Relaxed structures: Ba2CaWO6

Films of Ba2CaWO6 with (010) faces were cut to different thicknesses. Each has the bulk's composition, and bare surfaces. The in-plane lattice was held at the bulk's, and all atoms relaxed.

Ba2CaWO6 (C2/m), relaxed in r2SCAN (VASP):
{"group": "C2/m", "cell": {"a": 10.3, "b": 5.943, "c": 5.978, "beta": 125.36}, "sites": [["Ba", "4i", 0.2497, 0, 0.7484], ["Ca", "2a", 0, 0, 0], ["O", "4i", 0.228, 0.5, 0.7699], ["O", "8j", 0.0217, 0.2705, 0.2945], ["W", "2d", 0, 0.5, 0.5]]}

The (010) surface of Ba2CaWO6 (C2/m), 5.9 Å film, relaxed in r2SCAN (VASP):
20
Lattice="8.3999 0.0098 0 -0.0196 5.9773 0 0 0 18.6704" pbc="T T F"
O 8.356 1.535 6.794
O 0.024 4.452 6.794
Ca 4.19 2.994 7.785
W -0.01 2.989 7.862
Ba 1.883 0.012 8.046
O 1.942 2.934 7.988
O 6.438 3.053 7.988
Ba 6.497 5.975 8.046
O 4.234 1.334 9.181
O 4.146 4.653 9.181
O 8.356 1.67 9.49
O 0.024 4.318 9.49
Ba 2.307 2.981 10.624
Ba 6.074 3.006 10.624
O 2.248 0.059 10.683
O 6.132 5.928 10.683
W 4.2 0.005 10.808
Ca 0 0 10.886
O 4.234 1.468 11.877
O 4.147 4.519 11.877

The (010) surface of Ba2CaWO6 (C2/m), 5.9 Å film, relaxed in PBEsol (VASP):
20
Lattice="8.3334 0 0 -0.0264 5.949 0 0 0 18.6704" pbc="T T F"
O 8.231 1.509 6.818
O 0.076 4.44 6.818
Ca 4.154 2.975 7.784
W -0.013 2.975 7.886
O 1.931 2.83 8.008
O 6.376 3.119 8.008
Ba 1.862 0.026 8.064
Ba 6.445 5.923 8.064
O 4.257 1.321 9.163
O 4.05 4.628 9.163
O 8.23 1.653 9.508
O 0.077 4.296 9.508
Ba 2.292 2.948 10.606
Ba 6.015 3.001 10.606
O 2.223 0.144 10.663
O 6.084 5.805 10.663
W 4.167 0 10.785
Ca 0 0 10.886
O 4.256 1.465 11.852
O 4.051 4.484 11.852

The (010) surface of Ba2CaWO6 (C2/m), 8.8 Å film, relaxed in r2SCAN (VASP):
30
Lattice="8.3999 0.0098 0 -0.0196 5.9773 0 0 0 21.6182" pbc="T T F"
O 8.3 1.54 6.581
O 0.081 4.447 6.581
W -0.01 2.989 7.656
Ba 1.808 0.03 7.948
O 1.943 2.85 7.873
O 6.437 3.137 7.873
Ba 6.573 5.957 7.948
Ca 4.19 2.994 8.01
O 8.31 1.622 9.227
O 0.071 4.365 9.227
O 4.342 1.337 9.411
O 4.038 4.65 9.411
Ca 0 0 10.809
W 4.2 0.005 10.809
O 2.287 0.194 10.809
Ba 1.898 3.001 10.809
Ba 6.483 2.986 10.809
O 6.093 5.793 10.809
O 4.342 1.337 12.207
O 4.038 4.65 12.207
O 8.31 1.622 12.391
O 0.071 4.365 12.391
Ca 4.19 2.994 13.608
Ba 1.808 0.03 13.67
O 1.943 2.85 13.745
O 6.437 3.137 13.745
Ba 6.573 5.957 13.67
W -0.01 2.989 13.962
O 8.3 1.54 15.037
O 0.081 4.447 15.037

The (010) surface of Ba2CaWO6 (C2/m), 8.8 Å film, relaxed in PBEsol (VASP):
30
Lattice="8.3334 0 0 -0.0264 5.949 0 0 0 21.6182" pbc="T T F"
O 8.183 1.513 6.61
O 0.124 4.436 6.61
W -0.013 2.975 7.682
O 1.928 2.77 7.905
O 6.379 3.179 7.905
Ba 1.787 0.04 7.978
Ca 4.154 2.975 8.038
Ba 6.52 5.909 7.978
O 8.205 1.603 9.249
O 0.102 4.346 9.249
O 4.373 1.324 9.413
O 3.934 4.625 9.413
Ca 0 0 10.809
W 4.167 0 10.809
O 2.264 0.271 10.809
Ba 1.871 2.994 10.809
Ba 6.436 2.955 10.809
O 6.043 5.678 10.809
O 4.373 1.324 12.206
O 3.934 4.625 12.206
O 8.205 1.603 12.369
O 0.102 4.346 12.369
Ba 1.787 0.04 13.641
Ca 4.154 2.975 13.58
Ba 6.52 5.909 13.641
O 1.928 2.77 13.713
O 6.379 3.179 13.713
W -0.013 2.975 13.936
O 8.183 1.513 15.008
O 0.124 4.436 15.008

The (010) surface of Ba2CaWO6 (C2/m), 11.8 Å film, relaxed in r2SCAN (VASP):
40
Lattice="8.3999 0.0098 0 -0.0196 5.9773 0 0 0 24.566" pbc="T T F"
O 8.301 1.545 6.65
O 0.08 4.442 6.65
W -0.01 2.989 7.729
O 1.939 2.849 7.929
Ca 4.19 2.994 7.89
O 6.441 3.138 7.929
Ba 1.814 0.03 7.99
Ba 6.566 5.958 7.99
O 4.337 1.313 9.255
O 8.306 1.634 9.32
O 0.075 4.353 9.32
O 4.044 4.674 9.255
W 4.2 0.005 10.714
O 2.283 0.197 10.738
Ba 1.998 2.999 10.727
Ba 6.383 2.988 10.727
O 6.098 5.79 10.738
Ca 0 0 10.923
O 4.342 1.393 12.01
O 4.038 4.594 12.01
O 8.248 1.611 12.556
O 0.133 4.376 12.556
Ca 4.19 2.994 13.643
Ba 6.207 0.015 13.839
O 1.907 2.797 13.828
O 6.473 3.19 13.828
Ba 2.173 5.972 13.839
W -0.01 2.989 13.852
O 4.285 1.37 15.246
O 4.096 4.618 15.246
O 8.254 1.69 15.311
O 0.127 4.297 15.311
O 2.251 0.145 16.637
Ba 2.376 2.964 16.576
Ba 6.004 3.023 16.576
O 6.129 5.842 16.637
Ca 0 0 16.676
W 4.2 0.005 16.837
O 4.289 1.458 17.916
O 4.091 4.529 17.916

The (010) surface of Ba2CaWO6 (C2/m), 11.8 Å film, relaxed in PBEsol (VASP):
40
Lattice="8.3334 0 0 -0.0264 5.949 0 0 0 24.566" pbc="T T F"
O 8.186 1.52 6.691
O 0.121 4.429 6.691
W -0.013 2.975 7.769
Ca 4.154 2.975 7.921
Ba 1.793 0.04 8.033
O 1.925 2.768 7.975
O 6.382 3.181 7.975
Ba 6.514 5.909 8.033
O 4.365 1.3 9.262
O 3.942 4.649 9.262
O 8.198 1.615 9.357
O 0.109 4.334 9.357
W 4.167 0 10.72
O 2.26 0.278 10.741
Ba 1.974 2.992 10.734
Ba 6.333 2.957 10.734
O 6.047 5.671 10.741
Ca 0 0 10.944
O 4.375 1.382 12.012
O 3.932 4.567 12.012
O 8.112 1.593 12.554
O 0.195 4.356 12.554
Ca 4.154 2.975 13.622
Ba 6.154 0.018 13.832
O 1.893 2.697 13.825
W -0.013 2.975 13.846
O 6.414 3.253 13.825
Ba 2.153 5.931 13.832
O 4.289 1.36 15.209
O 4.018 4.589 15.209
O 8.122 1.675 15.304
O 0.186 4.274 15.304
Ba 2.361 2.934 16.533
Ba 5.946 3.015 16.533
Ca 0 0 16.645
O 2.229 0.206 16.591
O 6.078 5.743 16.591
W 4.167 0 16.797
O 4.301 1.454 17.875
O 4.006 4.495 17.875
